Relaxed structures: Be3ZnS3Se

In Be3ZnS3Se, every Zn atom was replaced by Mg, Hg or Pb. Each began in the structure of Be3ZnS3Se, and the atoms and the lattice relaxed within its symmetry.

Be3ZnS3Se (P3m1), relaxed in HSE06 (our DFT code):
{"group": "P3m1", "cell": {"a": 3.576, "c": 11.83}, "sites": [["Be", "1a", 0, 0, 0.2432], ["Be", "1c", "2/3", "1/3", 0.0093], ["Be", "1c", "2/3", "1/3", 0.4984], ["S", "1a", 0, 0, 0.9528], ["S", "1c", "2/3", "1/3", 0.1875], ["S", "1c", "2/3", "1/3", 0.6749], ["Se", "1a", 0, 0, 0.4321], ["Zn", "1a", 0, 0, 0.7558]]}

Be3ZnS3Se (P3m1), relaxed in PBEsol (GPAW):
{"group": "P3m1", "cell": {"a": 3.563, "c": 11.78}, "sites": [["Be", "1a", 0, 0, 0.2428], ["Be", "1c", "2/3", "1/3", 0.0079], ["Be", "1c", "2/3", "1/3", 0.4994], ["S", "1a", 0, 0, 0.9516], ["S", "1c", "2/3", "1/3", 0.1872], ["S", "1c", "2/3", "1/3", 0.6766], ["Se", "1a", 0, 0, 0.4324], ["Zn", "1a", 0, 0, 0.7561]]}

Be3ZnS3Se (P3m1), relaxed in BLYP+U (our DFT code):
{"group": "P3m1", "cell": {"a": 3.644, "c": 12.046}, "sites": [["Be", "1a", 0, 0, 0.2435], ["Be", "1c", "2/3", "1/3", 0.0099], ["Be", "1c", "2/3", "1/3", 0.4982], ["S", "1a", 0, 0, 0.9534], ["S", "1c", "2/3", "1/3", 0.1875], ["S", "1c", "2/3", "1/3", 0.6742], ["Se", "1a", 0, 0, 0.4321], ["Zn", "1a", 0, 0, 0.7552]]}

Be3ZnS3Se (P3m1), relaxed in r2SCAN+SOC (our DFT code):
{"group": "P3m1", "cell": {"a": 3.579, "c": 11.834}, "sites": [["Be", "1a", 0, 0, 0.2433], ["Be", "1c", "2/3", "1/3", 0.0083], ["Be", "1c", "2/3", "1/3", 0.4994], ["S", "1a", 0, 0, 0.9514], ["S", "1c", "2/3", "1/3", 0.1871], ["S", "1c", "2/3", "1/3", 0.6763], ["Se", "1a", 0, 0, 0.4326], ["Zn", "1a", 0, 0, 0.7557]]}

Be3ZnS3Se (P3m1), relaxed in B3LYP (VASP):
{"group": "P3m1", "cell": {"a": 3.613, "c": 11.943}, "sites": [["Be", "1a", 0, 0, 0.2435], ["Be", "1c", "2/3", "1/3", 0.0098], ["Be", "1c", "2/3", "1/3", 0.4984], ["S", "1a", 0, 0, 0.9529], ["S", "1c", "2/3", "1/3", 0.1874], ["S", "1c", "2/3", "1/3", 0.6745], ["Se", "1a", 0, 0, 0.4322], ["Zn", "1a", 0, 0, 0.7553]]}

Be3MgS3Se (P3m1), relaxed in PBEsol (GPAW):
{"group": "P3m1", "cell": {"a": 3.598, "c": 12.046}, "sites": [["Be", "1a", 0, 0, 0.2439], ["Be", "1c", "2/3", "1/3", 0.0153], ["Be", "1c", "2/3", "1/3", 0.4936], ["Mg", "1a", 0, 0, 0.7562], ["S", "1a", 0, 0, 0.9596], ["S", "1c", "2/3", "1/3", 0.19], ["S", "1c", "2/3", "1/3", 0.6664], ["Se", "1a", 0, 0, 0.429]]}

Be3MgS3Se (P3m1), relaxed in r2SCAN (our DFT code):
{"group": "P3m1", "cell": {"a": 3.616, "c": 12.07}, "sites": [["Be", "1a", 0, 0, 0.2443], ["Be", "1c", "2/3", "1/3", 0.015], ["Be", "1c", "2/3", "1/3", 0.4943], ["Mg", "1a", 0, 0, 0.7553], ["S", "1a", 0, 0, 0.9584], ["S", "1c", "2/3", "1/3", 0.1896], ["S", "1c", "2/3", "1/3", 0.6674], ["Se", "1a", 0, 0, 0.4296]]}

Be3MgS3Se (P3m1), relaxed in BLYP+U (our DFT code):
{"group": "P3m1", "cell": {"a": 3.672, "c": 12.21}, "sites": [["Be", "1a", 0, 0, 0.2444], ["Be", "1c", "2/3", "1/3", 0.0149], ["Be", "1c", "2/3", "1/3", 0.495], ["Mg", "1a", 0, 0, 0.7544], ["S", "1a", 0, 0, 0.9579], ["S", "1c", "2/3", "1/3", 0.1893], ["S", "1c", "2/3", "1/3", 0.6681], ["Se", "1a", 0, 0, 0.4301]]}

Be3MgS3Se (P3m1), relaxed in r2SCAN+SOC (our DFT code):
{"group": "P3m1", "cell": {"a": 3.616, "c": 12.07}, "sites": [["Be", "1a", 0, 0, 0.2443], ["Be", "1c", "2/3", "1/3", 0.015], ["Be", "1c", "2/3", "1/3", 0.4943], ["Mg", "1a", 0, 0, 0.7553], ["S", "1a", 0, 0, 0.9584], ["S", "1c", "2/3", "1/3", 0.1896], ["S", "1c", "2/3", "1/3", 0.6674], ["Se", "1a", 0, 0, 0.4296]]}

Be3MgS3Se (P3m1), relaxed in B3LYP (VASP):
{"group": "P3m1", "cell": {"a": 3.642, "c": 12.118}, "sites": [["Be", "1a", 0, 0, 0.2444], ["Be", "1c", "2/3", "1/3", 0.0149], ["Be", "1c", "2/3", "1/3", 0.4948], ["Mg", "1a", 0, 0, 0.7546], ["S", "1a", 0, 0, 0.9579], ["S", "1c", "2/3", "1/3", 0.1893], ["S", "1c", "2/3", "1/3", 0.6681], ["Se", "1a", 0, 0, 0.43]]}

Be3HgS3Se (P3m1), relaxed in HSE06 (our DFT code):
{"group": "P3m1", "cell": {"a": 3.625, "c": 12.298}, "sites": [["Be", "1a", 0, 0, 0.2443], ["Be", "1c", "2/3", "1/3", 0.0201], ["Be", "1c", "2/3", "1/3", 0.4873], ["Hg", "1a", 0, 0, 0.766], ["S", "1a", 0, 0, 0.9664], ["S", "1c", "2/3", "1/3", 0.1902], ["S", "1c", "2/3", "1/3", 0.6551], ["Se", "1a", 0, 0, 0.4246]]}

Be3HgS3Se (P3m1), relaxed in PBEsol (GPAW):
{"group": "P3m1", "cell": {"a": 3.612, "c": 12.298}, "sites": [["Be", "1a", 0, 0, 0.2439], ["Be", "1c", "2/3", "1/3", 0.0197], ["Be", "1c", "2/3", "1/3", 0.4872], ["Hg", "1a", 0, 0, 0.767], ["S", "1a", 0, 0, 0.9669], ["S", "1c", "2/3", "1/3", 0.1903], ["S", "1c", "2/3", "1/3", 0.6549], ["Se", "1a", 0, 0, 0.4243]]}

Be3HgS3Se (P3m1), relaxed in r2SCAN (our DFT code):
{"group": "P3m1", "cell": {"a": 3.628, "c": 12.354}, "sites": [["Be", "1a", 0, 0, 0.2446], ["Be", "1c", "2/3", "1/3", 0.0201], ["Be", "1c", "2/3", "1/3", 0.4874], ["Hg", "1a", 0, 0, 0.7668], ["S", "1a", 0, 0, 0.9664], ["S", "1c", "2/3", "1/3", 0.1899], ["S", "1c", "2/3", "1/3", 0.6545], ["Se", "1a", 0, 0, 0.4243]]}

Be3HgS3Se (P3m1), relaxed in BLYP+U (our DFT code):
{"group": "P3m1", "cell": {"a": 3.703, "c": 12.573}, "sites": [["Be", "1a", 0, 0, 0.245], ["Be", "1c", "2/3", "1/3", 0.0219], ["Be", "1c", "2/3", "1/3", 0.4864], ["Hg", "1a", 0, 0, 0.7658], ["S", "1a", 0, 0, 0.9684], ["S", "1c", "2/3", "1/3", 0.1903], ["S", "1c", "2/3", "1/3", 0.6525], ["Se", "1a", 0, 0, 0.4238]]}

Be3HgS3Se (P3m1), relaxed in r2SCAN+SOC (our DFT code):
{"group": "P3m1", "cell": {"a": 3.626, "c": 12.335}, "sites": [["Be", "1a", 0, 0, 0.2445], ["Be", "1c", "2/3", "1/3", 0.0196], ["Be", "1c", "2/3", "1/3", 0.4877], ["Hg", "1a", 0, 0, 0.7667], ["S", "1a", 0, 0, 0.9659], ["S", "1c", "2/3", "1/3", 0.1898], ["S", "1c", "2/3", "1/3", 0.6552], ["Se", "1a", 0, 0, 0.4245]]}

Be3HgS3Se (P3m1), relaxed in B3LYP (VASP):
{"group": "P3m1", "cell": {"a": 3.674, "c": 12.452}, "sites": [["Be", "1a", 0, 0, 0.245], ["Be", "1c", "2/3", "1/3", 0.0215], ["Be", "1c", "2/3", "1/3", 0.4868], ["Hg", "1a", 0, 0, 0.7654], ["S", "1a", 0, 0, 0.9675], ["S", "1c", "2/3", "1/3", 0.1902], ["S", "1c", "2/3", "1/3", 0.6534], ["Se", "1a", 0, 0, 0.4241]]}

Be3PbS3Se (P3m1), unstable to distortion according to a learned potential, relaxed in PBEsol (GPAW):
{"group": "P3m1", "cell": {"a": 3.583, "c": 13.316}, "sites": [["Be", "1a", 0, 0, 0.2437], ["Be", "1c", "2/3", "1/3", 0.0379], ["Be", "1c", "2/3", "1/3", 0.4717], ["Pb", "1a", 0, 0, 0.7584], ["S", "1a", 0, 0, 0.9919], ["S", "1c", "2/3", "1/3", 0.201], ["S", "1c", "2/3", "1/3", 0.6316], ["Se", "1a", 0, 0, 0.4178]]}

Be3PbS3Se (P3m1), unstable to distortion according to a learned potential, relaxed in r2SCAN (our DFT code):
{"group": "P3m1", "cell": {"a": 3.604, "c": 13.443}, "sites": [["Be", "1a", 0, 0, 0.244], ["Be", "1c", "2/3", "1/3", 0.0385], ["Be", "1c", "2/3", "1/3", 0.4709], ["Pb", "1a", 0, 0, 0.7564], ["S", "1a", 0, 0, 0.9929], ["S", "1c", "2/3", "1/3", 0.2016], ["S", "1c", "2/3", "1/3", 0.6313], ["Se", "1a", 0, 0, 0.4183]]}

Be3PbS3Se (P3m1), unstable to distortion according to a learned potential, relaxed in BLYP+U (our DFT code):
{"group": "P3m1", "cell": {"a": 3.674, "c": 13.662}, "sites": [["Be", "1a", 0, 0, 0.2437], ["Be", "1c", "2/3", "1/3", 0.039], ["Be", "1c", "2/3", "1/3", 0.4707], ["Pb", "1a", 0, 0, 0.7557], ["S", "1a", 0, 0, 0.9938], ["S", "1c", "2/3", "1/3", 0.2017], ["S", "1c", "2/3", "1/3", 0.6308], ["Se", "1a", 0, 0, 0.4187]]}

Be3PbS3Se (P3m1), unstable to distortion according to a learned potential, relaxed in r2SCAN+SOC (our DFT code):
{"group": "P3m1", "cell": {"a": 3.6, "c": 13.458}, "sites": [["Be", "1a", 0, 0, 0.2438], ["Be", "1c", "2/3", "1/3", 0.0385], ["Be", "1c", "2/3", "1/3", 0.4709], ["Pb", "1a", 0, 0, 0.7561], ["S", "1a", 0, 0, 0.9933], ["S", "1c", "2/3", "1/3", 0.2018], ["S", "1c", "2/3", "1/3", 0.6311], ["Se", "1a", 0, 0, 0.4184]]}

Be3PbS3Se (P3m1), unstable to distortion according to a learned potential, relaxed in B3LYP (VASP):
{"group": "P3m1", "cell": {"a": 3.64, "c": 13.58}, "sites": [["Be", "1a", 0, 0, 0.2436], ["Be", "1c", "2/3", "1/3", 0.0391], ["Be", "1c", "2/3", "1/3", 0.4701], ["Pb", "1a", 0, 0, 0.7549], ["S", "1a", 0, 0, 0.9941], ["S", "1c", "2/3", "1/3", 0.202], ["S", "1c", "2/3", "1/3", 0.6313], ["Se", "1a", 0, 0, 0.4187]]}
